Relaxed structures: TaB2

Hydrostatic pressure was applied to TaB2. The atoms and the lattice relaxed at each pressure.

TaB2 (P6/mmm), at 2 GPa, relaxed in PBEsol (our DFT code):
{"group": "P6/mmm", "cell": {"a": 3.08, "c": 3.278}, "sites": [["B", "2d", "1/3", "2/3", 0.5], ["Ta", "1a", 0, 0, 0]]}

TaB2 (P6/mmm), at 2 GPa, relaxed in r2SCAN (our DFT code):
{"group": "P6/mmm", "cell": {"a": 3.083, "c": 3.301}, "sites": [["B", "2d", "1/3", "2/3", 0.5], ["Ta", "1a", 0, 0, 0]]}

TaB2 (P6/mmm), at 4 GPa, relaxed in PBEsol (our DFT code):
{"group": "P6/mmm", "cell": {"a": 3.074, "c": 3.27}, "sites": [["B", "2d", "1/3", "2/3", 0.5], ["Ta", "1a", 0, 0, 0]]}

TaB2 (P6/mmm), at 4 GPa, relaxed in r2SCAN (our DFT code):
{"group": "P6/mmm", "cell": {"a": 3.078, "c": 3.292}, "sites": [["B", "2d", "1/3", "2/3", 0.5], ["Ta", "1a", 0, 0, 0]]}

TaB2 (P6/mmm), at 8 GPa, relaxed in PBEsol (our DFT code):
{"group": "P6/mmm", "cell": {"a": 3.063, "c": 3.255}, "sites": [["B", "2d", "1/3", "2/3", 0.5], ["Ta", "1a", 0, 0, 0]]}

TaB2 (P6/mmm), at 8 GPa, relaxed in PBE (VASP):
{"group": "P6/mmm", "cell": {"a": 3.077, "c": 3.296}, "sites": [["B", "2d", "1/3", "2/3", 0.5], ["Ta", "1a", 0, 0, 0]]}

TaB2 (P6/mmm), at 8 GPa, relaxed in r2SCAN (our DFT code):
{"group": "P6/mmm", "cell": {"a": 3.067, "c": 3.277}, "sites": [["B", "2d", "1/3", "2/3", 0.5], ["Ta", "1a", 0, 0, 0]]}
